Relaxed structures: Mg2Pb3SnS6

In Mg2Pb3SnS6, every Mg atom was replaced by Zn, Cd or Hg. Each began in the structure of Mg2Pb3SnS6, and the atoms and the lattice relaxed within its symmetry.

Mg2Pb3SnS6 (P3m1), relaxed in PBEsol (VASP):
{"group": "P3m1", "cell": {"a": 3.969, "c": 19.871}, "sites": [["Mg", "1b", "1/3", "2/3", 0.5134], ["Mg", "1c", "2/3", "1/3", 0.6571], ["Pb", "1a", 0, 0, 0.3521], ["Pb", "1b", "1/3", "2/3", 0.9907], ["Pb", "1c", "2/3", "1/3", 0.1714], ["S", "1a", 0, 0, 0.0811], ["S", "1a", 0, 0, 0.5859], ["S", "1b", "1/3", "2/3", 0.2621], ["S", "1b", "1/3", "2/3", 0.7266], ["S", "1c", "2/3", "1/3", 0.4455], ["S", "1c", "2/3", "1/3", 0.8995], ["Sn", "1a", 0, 0, 0.8146]]}

Cd2Pb3SnS6 (P3m1), held on the lattice of Mg2Pb3SnS6, relaxed in PBEsol (VASP):
{"group": "P3m1", "cell": {"a": 3.969, "c": 19.871}, "sites": [["Cd", "1b", "1/3", "2/3", 0.5111], ["Cd", "1c", "2/3", "1/3", 0.6603], ["Pb", "1a", 0, 0, 0.3486], ["Pb", "1b", "1/3", "2/3", 0.9916], ["Pb", "1c", "2/3", "1/3", 0.1701], ["S", "1a", 0, 0, 0.0808], ["S", "1a", 0, 0, 0.5862], ["S", "1b", "1/3", "2/3", 0.2594], ["S", "1b", "1/3", "2/3", 0.7343], ["S", "1c", "2/3", "1/3", 0.4385], ["S", "1c", "2/3", "1/3", 0.9015], ["Sn", "1a", 0, 0, 0.8178]]}
